Relaxed structures: Ca3ZnO4

In Ca3ZnO4, one O atom in 16 (site 3 of 3) was replaced by N or F. All runs used one cell of 32 atoms, in which the atoms and the lattice relaxed.

Ca3ZnO4 (Pmn21), relaxed in r2SCAN:
{"group": "Pmn2_1", "cell": {"a": 7.629, "b": 6.614, "c": 4.788}, "sites": [["Ca", "2a", 0, 0.145, 0.0005], ["Ca", "4b", 0.2483, 0.3285, 0.5008], ["O", "2a", 0, 0.1318, 0.5081], ["O", "2a", 0, 0.819, 0.0389], ["O", "4b", 0.2354, 0.6782, 0.5089], ["Zn", "2a", 0, 0.8238, 0.4709]]}

Ca3ZnO4 (Pmn21), relaxed in PBEsol:
{"group": "Pmn2_1", "cell": {"a": 7.59, "b": 6.585, "c": 4.761}, "sites": [["Ca", "2a", 0, 0.1445, 0.0006], ["Ca", "4b", 0.2483, 0.3286, 0.5009], ["O", "2a", 0, 0.1326, 0.5081], ["O", "2a", 0, 0.8187, 0.0373], ["O", "4b", 0.2363, 0.6778, 0.5088], ["Zn", "2a", 0, 0.8235, 0.4725]]}

Ca3ZnO4 (Pmn21), relaxed in r2SCAN+D4:
{"group": "Pmn2_1", "cell": {"a": 7.612, "b": 6.599, "c": 4.773}, "sites": [["Ca", "2a", 0, 0.145, 0.0007], ["Ca", "4b", 0.2481, 0.3286, 0.501], ["O", "2a", 0, 0.1318, 0.508], ["O", "2a", 0, 0.8188, 0.0378], ["O", "4b", 0.2355, 0.6781, 0.5087], ["Zn", "2a", 0, 0.8237, 0.4719]]}

Ca3ZnO4 (Pmn21), relaxed in HISS:
{"group": "Pmn2_1", "cell": {"a": 7.617, "b": 6.599, "c": 4.783}, "sites": [["Ca", "2a", 0, 0.1459, 0.0004], ["Ca", "4b", 0.2486, 0.3283, 0.5007], ["O", "2a", 0, 0.1319, 0.5084], ["O", "2a", 0, 0.8199, 0.041], ["O", "4b", 0.2344, 0.6782, 0.5092], ["Zn", "2a", 0, 0.8245, 0.4683]]}

N substituting for O (site 3 of 3) in Ca3ZnO4 (Pmn21), 1 in 16, spin-polarized, relaxed in r2SCAN:
32
Lattice="0.0423 6.6282 4.8134 -0.0561 -6.6063 4.7835 7.6574 0.0677 4.7875" pbc="T T T"
Ca 1.877 -4.446 4.737
O 3.815 0.925 4.736
O 0.005 1.2 4.666
O 2.019 -2.122 4.761
Ca 1.918 2.227 4.842
O 2.072 4.547 4.783
Zn 3.821 -1.129 4.92
O 3.831 -1.136 6.976
O 3.889 5.44 7.034
N 1.679 -4.486 7.147
O 5.802 -4.426 7.12
Ca 3.836 -5.635 7.162
Ca 1.904 -2.073 7.209
Ca 5.743 -2.122 7.178
O 7.62 -0.81 7.162
Ca 3.843 1.009 7.186
O 1.808 2.178 7.158
O 5.837 2.16 7.153
Ca 1.942 4.508 7.215
Ca 5.82 4.475 7.197
Zn 7.648 1.249 7.353
O 7.601 -5.335 9.326
O 5.614 -2.076 9.545
O 3.84 0.912 9.544
Ca 5.674 -4.384 9.568
Ca 7.634 -0.899 9.58
Ca 5.724 2.239 9.586
O 5.674 4.553 9.551
Ca 7.68 5.749 9.607
Zn 3.823 -1.121 9.75
O 7.632 -0.789 11.939
Zn 7.643 1.248 12.093

N substituting for O (site 3 of 3) in Ca3ZnO4 (Pmn21), 1 in 16, spin-polarized, relaxed in PBEsol:
32
Lattice="0.0439 6.5958 4.7897 -0.0527 -6.5686 4.7525 7.6228 0.0693 4.7643" pbc="T T T"
O 0.01 1.204 4.646
Ca 1.862 -4.425 4.714
O 2.006 -2.114 4.736
O 3.799 0.925 4.714
Ca 1.917 2.222 4.816
O 2.059 4.527 4.764
Zn 3.806 -1.125 4.886
O 3.815 -1.133 6.946
O 3.875 5.414 7.011
Ca 3.813 -5.6 7.121
N 1.679 -4.459 7.111
O 5.769 -4.396 7.076
Ca 5.72 -2.105 7.138
O 7.589 -0.801 7.125
Ca 3.826 1.001 7.15
O 1.809 2.172 7.12
O 5.808 2.15 7.117
Ca 1.899 -2.071 7.17
Ca 1.937 4.489 7.177
Ca 5.797 4.456 7.161
Zn 7.626 1.269 7.305
O 7.562 -5.303 9.27
Ca 5.65 -4.356 9.512
O 5.6 -2.061 9.493
Ca 7.606 -0.886 9.526
O 3.825 0.917 9.492
Ca 5.698 2.233 9.535
O 5.659 4.531 9.502
Ca 7.649 5.725 9.56
Zn 3.811 -1.11 9.691
O 7.604 -0.786 11.871
Zn 7.61 1.248 12.019

N substituting for O (site 3 of 3) in Ca3ZnO4 (Pmn21), 1 in 16, spin-polarized, relaxed in r2SCAN+D4:
32
Lattice="0.0464 6.6114 4.797 -0.0587 -6.5893 4.7669 7.6447 0.0716 4.7723" pbc="T T T"
Ca 1.871 -4.432 4.724
O 2.016 -2.114 4.746
O 3.809 0.925 4.721
O 0.008 1.2 4.655
Ca 1.918 2.224 4.823
O 2.072 4.537 4.768
Zn 3.816 -1.125 4.899
O 3.826 -1.133 6.958
O 3.887 5.426 7.017
Ca 3.827 -5.619 7.138
N 1.673 -4.473 7.124
O 5.79 -4.412 7.097
O 7.607 -0.805 7.139
O 1.807 2.174 7.134
O 5.828 2.156 7.129
Ca 1.9 -2.065 7.184
Ca 5.735 -2.114 7.153
Ca 3.837 1.01 7.161
Ca 1.942 4.498 7.189
Ca 5.817 4.466 7.172
Zn 7.636 1.25 7.322
O 7.586 -5.316 9.3
Ca 5.661 -4.369 9.534
O 5.607 -2.067 9.514
Ca 7.622 -0.892 9.547
O 3.834 0.913 9.513
O 5.67 4.544 9.52
Ca 5.715 2.236 9.553
Ca 7.671 5.738 9.575
Zn 3.818 -1.117 9.712
O 7.619 -0.782 11.9
Zn 7.633 1.251 12.048

N substituting for O (site 3 of 3) in Ca3ZnO4 (Pmn21), 1 in 16, spin-polarized, relaxed in HSE06:
32
Lattice="0.0306 6.631 4.8364 -0.0496 -6.6082 4.8053 7.6622 0.0576 4.8058" pbc="T T T"
Ca 1.882 -4.459 4.742
O 3.814 0.933 4.749
O 2.02 -2.131 4.779
O 2.063 4.546 4.805
Ca 1.904 2.223 4.869
Zn 3.821 -1.126 4.95
O 3.83 -1.133 7.001
O 5.808 -4.428 7.146
O 3.877 5.461 7.058
Ca 3.84 -5.62 7.189
N 1.691 -4.489 7.179
Ca 1.916 -2.088 7.249
Ca 5.74 -2.124 7.211
O 7.63 -0.828 7.192
Ca 3.844 1.013 7.215
O 1.81 2.178 7.187
O 5.846 2.163 7.182
Ca 1.938 4.507 7.249
Ca 5.801 4.48 7.232
Zn 7.642 1.226 7.402
O 7.607 -5.357 9.35
O 7.655 1.243 9.507
Ca 5.689 -4.394 9.608
O 5.613 -2.087 9.585
Ca 7.641 -0.921 9.629
O 3.842 0.918 9.578
Ca 5.729 2.234 9.632
O 5.665 4.549 9.592
Ca 7.678 5.736 9.647
Zn 3.823 -1.116 9.803
O 7.642 -0.823 11.991
Zn 7.641 1.23 12.146

N substituting for O (site 3 of 3) in Ca3ZnO4 (Pmn21), 1 in 16, spin-polarized, relaxed in HISS:
32
Lattice="0.0324 6.6071 4.8193 -0.051 -6.585 4.7891 7.6396 0.0591 4.7895" pbc="T T T"
Ca 1.878 -4.443 4.729
O 3.803 0.92 4.735
O 2.024 -2.118 4.763
Ca 1.899 2.215 4.849
O 2.068 4.533 4.789
Zn 3.809 -1.121 4.939
O 3.819 -1.129 6.972
O 3.866 5.441 7.026
O 5.799 -4.416 7.123
Ca 3.828 -5.598 7.165
N 1.681 -4.474 7.154
Ca 1.91 -2.08 7.223
Ca 5.725 -2.116 7.187
O 7.607 -0.817 7.168
Ca 3.832 1.012 7.189
O 1.794 2.165 7.162
O 5.837 2.154 7.157
Ca 1.933 4.489 7.223
Ca 5.787 4.466 7.206
Zn 7.617 1.219 7.381
O 7.584 -5.335 9.316
O 3.832 0.906 9.546
O 7.632 1.241 9.463
Ca 5.669 -4.378 9.576
O 5.588 -2.075 9.553
Ca 7.619 -0.917 9.596
Ca 5.711 2.227 9.598
O 5.641 4.537 9.559
Ca 7.657 5.715 9.614
Zn 3.811 -1.111 9.774
O 7.619 -0.809 11.951
Zn 7.621 1.228 12.112

F substituting for O (site 3 of 3) in Ca3ZnO4 (Pmn21), 1 in 16, relaxed in r2SCAN:
32
Lattice="0.0269 6.7262 4.7456 -0.0286 -6.7222 4.74 7.7286 0.0342 4.7414" pbc="T T T"
O 0.058 1.219 4.314
Ca 1.934 -4.488 4.738
O 1.993 -2.163 4.723
O 3.873 0.939 4.682
Ca 1.962 2.237 4.713
O 2.033 4.567 4.692
Zn 3.858 -1.162 4.839
O 0.026 -5.506 5.12
O 3.864 -1.154 6.908
O 3.863 5.509 6.958
Ca 4.027 -5.798 7.106
O 5.982 -4.583 7.09
F 2.324 -4.285 7.09
Ca 5.741 -2.243 7.099
Ca 1.925 -2.034 7.099
O 7.643 -1.024 7.09
Ca 3.821 1 7.109
Zn 7.402 1.022 7.09
Zn 0.028 1.188 7.104
O 1.768 2.151 7.096
O 5.723 2.218 7.093
Ca 1.927 4.515 7.111
Ca 5.8 4.525 7.104
Ca 7.689 -0.951 9.433
Ca 5.821 2.248 9.427
O 5.704 4.566 9.44
Ca 5.788 -4.471 9.506
O 5.662 -2.151 9.453
O 3.872 0.927 9.481
Ca 7.72 5.77 9.498
Zn 3.843 -1.171 9.618
O 7.685 -0.769 11.833

F substituting for O (site 3 of 3) in Ca3ZnO4 (Pmn21), 1 in 16, relaxed in PBEsol:
32
Lattice="0.0289 6.6947 4.7198 -0.0306 -6.691 4.7147 7.6908 0.0364 4.7159" pbc="T T T"
O 0.055 1.215 4.295
Ca 1.918 -4.467 4.709
O 1.977 -2.157 4.698
O 3.852 0.944 4.657
Ca 1.948 2.227 4.692
O 2.018 4.541 4.668
Zn 3.842 -1.156 4.804
O 0.021 -5.479 5.087
O 3.85 -1.148 6.878
O 3.849 5.485 6.928
Ca 3.999 -5.769 7.067
O 5.94 -4.558 7.052
F 2.298 -4.269 7.052
Ca 5.718 -2.231 7.061
Ca 1.923 -2.027 7.061
O 7.611 -1.023 7.052
Ca 3.803 0.995 7.07
Zn 7.355 1.014 7.052
Zn 0.026 1.181 7.067
O 1.765 2.144 7.058
O 5.688 2.217 7.054
Ca 1.924 4.494 7.072
Ca 5.775 4.509 7.065
O 5.648 -2.141 9.403
Ca 7.655 -0.942 9.384
O 3.851 0.932 9.429
Ca 5.791 2.24 9.377
O 5.692 4.545 9.389
Ca 7.688 5.748 9.446
Ca 5.756 -4.448 9.454
Zn 3.827 -1.165 9.558
O 7.653 -0.774 11.769

F substituting for O (site 3 of 3) in Ca3ZnO4 (Pmn21), 1 in 16, relaxed in r2SCAN+D4:
32
Lattice="0.0252 6.7119 4.7333 -0.0267 -6.7078 4.7275 7.7061 0.0322 4.7292" pbc="T T T"
O 0.059 1.218 4.308
Ca 1.933 -4.478 4.725
O 1.986 -2.159 4.711
O 3.863 0.934 4.671
Ca 1.958 2.233 4.702
O 2.023 4.556 4.68
Zn 3.845 -1.162 4.823
O 0.029 -5.493 5.099
O 3.85 -1.154 6.897
O 3.85 5.493 6.944
Ca 4.017 -5.789 7.087
O 5.965 -4.572 7.072
F 2.318 -4.28 7.072
Ca 5.725 -2.24 7.08
Ca 1.915 -2.034 7.081
O 7.621 -1.02 7.071
Ca 3.81 0.996 7.09
Zn 7.386 1.023 7.071
Zn 0.029 1.187 7.088
O 1.766 2.147 7.078
O 5.707 2.213 7.074
Ca 1.917 4.504 7.092
Ca 5.784 4.512 7.085
O 5.647 -2.148 9.428
Ca 7.666 -0.949 9.409
Ca 5.803 2.243 9.404
O 5.686 4.555 9.416
Ca 5.772 -4.462 9.48
O 3.863 0.922 9.457
Ca 7.695 5.757 9.473
Zn 3.831 -1.171 9.588
O 7.661 -0.769 11.802
